Relaxed structures: GeBiTe3

In GeBiTe3, a fraction x of the Bi atoms was replaced by Sb. Every composition used one cell of 10 atoms with 2 of these sites, and the atoms and the lattice relaxed.

GeBiTe3 (C2/m), relaxed in PBEsol (VASP):
{"group": "C2/m", "cell": {"a": 23.477, "b": 4.18, "c": 6.109, "beta": 90.4}, "sites": [["Bi", "4i", 0.1016, 0, 0.7536], ["Ge", "4i", 0.2026, 0.5, 0.2741], ["Te", "4i", 0.0061, 0.5, 0.7504], ["Te", "4i", 0.1166, 0, 0.254], ["Te", "4i", 0.2068, 0.5, 0.7487]]}

GeSbTe3 (C2/m), relaxed in PBEsol (VASP):
{"group": "C2/m", "cell": {"a": 23.15, "b": 4.141, "c": 6.021, "beta": 90.07}, "sites": [["Ge", "4i", 0.2012, 0.5, 0.2539], ["Sb", "4i", 0.1039, 0, 0.7507], ["Te", "4i", 0.0095, 0.5, 0.7501], ["Te", "4i", 0.1134, 0, 0.2508], ["Te", "4i", 0.2061, 0.5, 0.7502]]}
